Relaxed structures: BN

A uniaxial stress strained BN along [1-100]. Positive strain is tensile. The atoms and the rest of the lattice relaxed, so that the only stress is the imposed one.

BN (P63mc), relaxed in BLYP (SIESTA):
{"group": "P6_3mc", "cell": {"a": 2.583, "c": 4.271}, "sites": [["B", "2b", "1/3", "2/3", 0.9999], ["N", "2b", "1/3", "2/3", 0.3745]]}

BN (P63mc), -2.4% uniaxial strain along [1-100], relaxed in r2SCAN (VASP):
{"group": "Cmc2_1", "cell": {"a": 2.556, "b": 4.305, "c": 4.216}, "sites": [["B", "4a", 0, 0.3335, 0], ["N", "4a", 0, 0.332, 0.6256]]}

BN (P63mc), -2.4% uniaxial strain along [1-100], relaxed in PBEsol (Quantum ESPRESSO):
{"group": "Cmc2_1", "cell": {"a": 2.552, "b": 4.298, "c": 4.21}, "sites": [["B", "4a", 0, 0.3333, 0.9998], ["N", "4a", 0, 0.3319, 0.6258]]}

BN (P63mc), -2.4% uniaxial strain along [1-100], relaxed in BLYP (SIESTA):
{"group": "Cmc2_1", "cell": {"a": 2.592, "b": 4.366, "c": 4.275}, "sites": [["B", "4a", 0, 0.3335, 0], ["N", "4a", 0, 0.332, 0.6256]]}

BN (P63mc), -1.2% uniaxial strain along [1-100], relaxed in r2SCAN (VASP):
{"group": "Cmc2_1", "cell": {"a": 2.551, "b": 4.358, "c": 4.214}, "sites": [["B", "4a", 0, 0.3334, 0], ["N", "4a", 0, 0.3327, 0.6256]]}

BN (P63mc), -1.2% uniaxial strain along [1-100], relaxed in PBEsol (Quantum ESPRESSO):
{"group": "Cmc2_1", "cell": {"a": 2.547, "b": 4.35, "c": 4.208}, "sites": [["B", "4a", 0, "1/3", 0.9999], ["N", "4a", 0, 0.3326, 0.6257]]}

BN (P63mc), -1.2% uniaxial strain along [1-100], relaxed in BLYP (SIESTA):
{"group": "Cmc2_1", "cell": {"a": 2.587, "b": 4.42, "c": 4.273}, "sites": [["B", "4a", 0, 0.3334, 0.0001], ["N", "4a", 0, 0.3327, 0.6255]]}

BN (P63mc), +1.2% uniaxial strain along [1-100], relaxed in r2SCAN (VASP):
{"group": "Cmc2_1", "cell": {"a": 2.543, "b": 4.464, "c": 4.209}, "sites": [["B", "4a", 0, 0.3331, 0.5001], ["N", "4a", 0, 0.3339, 0.1255]]}

BN (P63mc), +1.2% uniaxial strain along [1-100], relaxed in PBEsol (Quantum ESPRESSO):
{"group": "Cmc2_1", "cell": {"a": 2.538, "b": 4.456, "c": 4.203}, "sites": [["B", "4a", 0, 0.3332, 0.5001], ["N", "4a", 0, 0.3339, 0.1255]]}

BN (P63mc), +1.2% uniaxial strain along [1-100], relaxed in BLYP (SIESTA):
{"group": "Cmc2_1", "cell": {"a": 2.579, "b": 4.527, "c": 4.268}, "sites": [["B", "4a", 0, 0.3331, 0.5001], ["N", "4a", 0, 0.3338, 0.1255]]}

BN (P63mc), +2.4% uniaxial strain along [1-100], relaxed in r2SCAN (VASP):
{"group": "Cmc2_1", "cell": {"a": 2.539, "b": 4.517, "c": 4.207}, "sites": [["B", "4a", 0, 0.3328, 0.5001], ["N", "4a", 0, 0.3343, 0.1255]]}

BN (P63mc), +2.4% uniaxial strain along [1-100], relaxed in PBEsol (Quantum ESPRESSO):
{"group": "Cmc2_1", "cell": {"a": 2.534, "b": 4.509, "c": 4.2}, "sites": [["B", "4a", 0, 0.3331, 0.5002], ["N", "4a", 0, 0.3344, 0.1254]]}

BN (P63mc), +2.4% uniaxial strain along [1-100], relaxed in BLYP (SIESTA):
{"group": "Cmc2_1", "cell": {"a": 2.576, "b": 4.581, "c": 4.266}, "sites": [["B", "4a", 0, 0.3327, 0.5001], ["N", "4a", 0, 0.3341, 0.1255]]}

BN (P63mc), +2.4% uniaxial strain along [1-100], other dimensions held, relaxed in r2SCAN (VASP):
{"group": "Cmc2_1", "cell": {"a": 2.546, "b": 4.517, "c": 4.212}, "sites": [["B", "4a", 0, 0.3329, 0.5001], ["N", "4a", 0, 0.3342, 0.1255]]}

BN (P63mc), +2.4% uniaxial strain along [1-100], other dimensions held, relaxed in PBEsol (Quantum ESPRESSO):
{"group": "Cmc2_1", "cell": {"a": 2.542, "b": 4.509, "c": 4.205}, "sites": [["B", "4a", 0, 0.3331, 0.5002], ["N", "4a", 0, 0.3343, 0.1254]]}

BN (P63mc), +2.4% uniaxial strain along [1-100], other dimensions held, relaxed in BLYP (SIESTA):
{"group": "Cmc2_1", "cell": {"a": 2.583, "b": 4.581, "c": 4.271}, "sites": [["B", "4a", 0, 0.3327, 0.5001], ["N", "4a", 0, 0.334, 0.1255]]}
